Relaxed structures: Zr3InC

The amount of Nb in Zr3InC was varied, by putting it in place of one Zr atom in cells of 40, 20 and 10 atoms. In each cell the atoms and the lattice relaxed.

Zr3InC (Pm-3m), relaxed in LDA (VASP):
{"group": "Pm-3m", "cell": {"a": 4.498}, "sites": [["C", "1b", 0.5, 0.5, 0.5], ["In", "1a", 0, 0, 0], ["Zr", "3c", 0, 0.5, 0.5]]}

Zr3InC (Pm-3m), relaxed in r2SCAN+SOC (our DFT code):
{"group": "Pm-3m", "cell": {"a": 4.567}, "sites": [["C", "1b", 0.5, 0.5, 0.5], ["In", "1a", 0, 0, 0], ["Zr", "3c", 0, 0.5, 0.5]]}

Zr3InC (Pm-3m), relaxed in HSE06 (our DFT code):
{"group": "Pm-3m", "cell": {"a": 4.551}, "sites": [["C", "1b", 0.5, 0.5, 0.5], ["In", "1a", 0, 0, 0], ["Zr", "3c", 0, 0.5, 0.5]]}

Nb substituting for Zr in Zr3InC (Pm-3m), 4.17% Nb, relaxed in r2SCAN (our DFT code):
{"group": "P4/mmm", "cell": {"a": 9.142, "c": 9.063}, "sites": [["C", "2g", 0, 0, 0.2475], ["C", "2h", 0.5, 0.5, 0.2493], ["C", "4i", 0, 0.5, 0.2511], ["In", "4j", 0.2501, 0.2501, 0], ["In", "4k", 0.2485, 0.2485, 0.5], ["Nb", "1a", 0, 0, 0], ["Zr", "1b", 0, 0, 0.5], ["Zr", "1c", 0.5, 0.5, 0], ["Zr", "1d", 0.5, 0.5, 0.5], ["Zr", "2e", 0, 0.5, 0.5], ["Zr", "2f", 0, 0.5, 0], ["Zr", "8s", 0, 0.2491, 0.2431], ["Zr", "8t", 0.2496, 0.5, 0.2499]]}

Nb substituting for Zr in Zr3InC (Pm-3m), 4.17% Nb, relaxed in PBEsol (our DFT code):
{"group": "P4/mmm", "cell": {"a": 9.057, "c": 8.984}, "sites": [["C", "2g", 0, 0, 0.2467], ["C", "2h", 0.5, 0.5, 0.2496], ["C", "4i", 0, 0.5, 0.2509], ["In", "4j", 0.2498, 0.2498, 0], ["In", "4k", 0.2486, 0.2486, 0.5], ["Nb", "1a", 0, 0, 0], ["Zr", "1b", 0, 0, 0.5], ["Zr", "1c", 0.5, 0.5, 0], ["Zr", "1d", 0.5, 0.5, 0.5], ["Zr", "2e", 0, 0.5, 0.5], ["Zr", "2f", 0, 0.5, 0], ["Zr", "8s", 0, 0.2493, 0.2442], ["Zr", "8t", 0.2497, 0.5, 0.2497]]}

Nb substituting for Zr in Zr3InC (Pm-3m), 4.17% Nb, relaxed in r2SCAN+SOC (our DFT code):
{"group": "P4/mmm", "cell": {"a": 9.14, "c": 9.065}, "sites": [["C", "2g", 0, 0, 0.2476], ["C", "2h", 0.5, 0.5, 0.2493], ["C", "4i", 0, 0.5, 0.2511], ["In", "4j", 0.2501, 0.2501, 0], ["In", "4k", 0.2485, 0.2485, 0.5], ["Nb", "1a", 0, 0, 0], ["Zr", "1b", 0, 0, 0.5], ["Zr", "1c", 0.5, 0.5, 0], ["Zr", "1d", 0.5, 0.5, 0.5], ["Zr", "2e", 0, 0.5, 0.5], ["Zr", "2f", 0, 0.5, 0], ["Zr", "8s", 0, 0.249, 0.243], ["Zr", "8t", 0.2496, 0.5, 0.2499]]}

Nb substituting for Zr in Zr3InC (Pm-3m), 4.17% Nb, relaxed in HSE06 (our DFT code):
{"group": "P4/mmm", "cell": {"a": 9.107, "c": 9.031}, "sites": [["C", "2g", 0, 0, 0.2475], ["C", "2h", 0.5, 0.5, 0.2492], ["C", "4i", 0, 0.5, 0.251], ["In", "4j", 0.25, 0.25, 0], ["In", "4k", 0.2485, 0.2485, 0.5], ["Nb", "1a", 0, 0, 0], ["Zr", "1b", 0, 0, 0.5], ["Zr", "1c", 0.5, 0.5, 0], ["Zr", "1d", 0.5, 0.5, 0.5], ["Zr", "2e", 0, 0.5, 0.5], ["Zr", "2f", 0, 0.5, 0], ["Zr", "8s", 0, 0.249, 0.2433], ["Zr", "8t", 0.2496, 0.5, 0.25]]}

Nb substituting for Zr in Zr3InC (Pm-3m), 8.33% Nb, relaxed in r2SCAN (our DFT code) (doubtful: the cells may differ in a second way, such as a distortion that only some of them made, so their differences needn't come from the stated change):
{"group": "Fmm2", "cell": {"a": 8.977, "b": 12.965, "c": 12.931}, "sites": [["C", "8b", 0.25, 0.25, 0.0036], ["C", "8d", 0.2476, 0, 0.2531], ["In", "4a", 0, 0, 0.0002], ["In", "4a", 0, 0, 0.5033], ["In", "8c", 0, 0.2485, 0.7544], ["Nb", "4a", 0, 0, 0.2708], ["Zr", "4a", 0, 0, 0.7368], ["Zr", "8c", 0, 0.2324, 0.5041], ["Zr", "16e", 0.2251, 0.1251, 0.1296], ["Zr", "16e", 0.2375, 0.1248, 0.8783]]}

Nb substituting for Zr in Zr3InC (Pm-3m), 8.33% Nb, relaxed in PBEsol (our DFT code) (doubtful: the cells may differ in a second way, such as a distortion that only some of them made, so their differences needn't come from the stated change):
{"group": "Fmm2", "cell": {"a": 8.902, "b": 12.839, "c": 12.814}, "sites": [["C", "8b", 0.25, 0.25, 0.0038], ["C", "8d", 0.2468, 0, 0.2534], ["In", "4a", 0, 0, 0.0006], ["In", "4a", 0, 0, 0.5034], ["In", "8c", 0, 0.2487, 0.7543], ["Nb", "4a", 0, 0, 0.2689], ["Zr", "4a", 0, 0, 0.7387], ["Zr", "8c", 0, 0.2343, 0.5038], ["Zr", "16e", 0.228, 0.1251, 0.1294], ["Zr", "16e", 0.2391, 0.1249, 0.8784]]}

Nb substituting for Zr in Zr3InC (Pm-3m), 8.33% Nb, relaxed in r2SCAN+SOC (our DFT code) (doubtful: the cells may differ in a second way, such as a distortion that only some of them made, so their differences needn't come from the stated change):
{"group": "Fmm2", "cell": {"a": 8.976, "b": 12.963, "c": 12.93}, "sites": [["C", "8b", 0.25, 0.25, 0.0037], ["C", "8d", 0.2476, 0, 0.2531], ["In", "4a", 0, 0, 0.0002], ["In", "4a", 0, 0, 0.5033], ["In", "8c", 0, 0.2485, 0.7544], ["Nb", "4a", 0, 0, 0.2708], ["Zr", "4a", 0, 0, 0.7367], ["Zr", "8c", 0, 0.2323, 0.5041], ["Zr", "16e", 0.225, 0.1251, 0.1296], ["Zr", "16e", 0.2374, 0.1248, 0.8783]]}

Nb substituting for Zr in Zr3InC (Pm-3m), 8.33% Nb, relaxed in HSE06 (our DFT code) (doubtful: the cells may differ in a second way, such as a distortion that only some of them made, so their differences needn't come from the stated change):
{"group": "Fmm2", "cell": {"a": 8.95, "b": 12.911, "c": 12.88}, "sites": [["C", "8b", 0.25, 0.25, 0.0035], ["C", "8d", 0.2478, 0, 0.2531], ["In", "4a", 0, 0, 0.0009], ["In", "4a", 0, 0, 0.5034], ["In", "8c", 0, 0.2489, 0.7542], ["Nb", "4a", 0, 0, 0.271], ["Zr", "4a", 0, 0, 0.7369], ["Zr", "8c", 0, 0.2324, 0.5038], ["Zr", "16e", 0.2254, 0.1251, 0.1296], ["Zr", "16e", 0.2372, 0.1247, 0.8783]]}

Nb substituting for Zr in Zr3InC (Pm-3m), 16.7% Nb, relaxed in r2SCAN (our DFT code):
{"group": "I4/mmm", "cell": {"a": 6.503, "c": 8.797}, "sites": [["C", "4e", 0, 0, 0.2437], ["In", "4c", 0, 0.5, 0], ["Nb", "2a", 0, 0, 0], ["Zr", "2b", 0, 0, 0.5], ["Zr", "8f", 0.25, 0.25, 0.25]]}

Nb substituting for Zr in Zr3InC (Pm-3m), 16.7% Nb, relaxed in PBEsol (our DFT code):
{"group": "I4/mmm", "cell": {"a": 6.432, "c": 8.746}, "sites": [["C", "4e", 0, 0, 0.244], ["In", "4c", 0, 0.5, 0], ["Nb", "2a", 0, 0, 0], ["Zr", "2b", 0, 0, 0.5], ["Zr", "8f", 0.25, 0.25, 0.25]]}

Nb substituting for Zr in Zr3InC (Pm-3m), 16.7% Nb, relaxed in LDA (VASP):
{"group": "I4/mmm", "cell": {"a": 6.389, "c": 8.714}, "sites": [["C", "4e", 0, 0, 0.2448], ["In", "4c", 0, 0.5, 0], ["Nb", "2a", 0, 0, 0], ["Zr", "2b", 0, 0, 0.5], ["Zr", "8f", 0.25, 0.25, 0.25]]}

Nb substituting for Zr in Zr3InC (Pm-3m), 16.7% Nb, relaxed in r2SCAN+SOC (our DFT code):
{"group": "I4/mmm", "cell": {"a": 6.502, "c": 8.795}, "sites": [["C", "4e", 0, 0, 0.2436], ["In", "4c", 0, 0.5, 0], ["Nb", "2a", 0, 0, 0], ["Zr", "2b", 0, 0, 0.5], ["Zr", "8f", 0.25, 0.25, 0.25]]}

Nb substituting for Zr in Zr3InC (Pm-3m), 16.7% Nb, relaxed in HSE06 (our DFT code):
{"group": "I4/mmm", "cell": {"a": 6.48, "c": 8.756}, "sites": [["C", "4e", 0, 0, 0.2436], ["In", "4c", 0, 0.5, 0], ["Nb", "2a", 0, 0, 0], ["Zr", "2b", 0, 0, 0.5], ["Zr", "8f", 0.25, 0.25, 0.25]]}
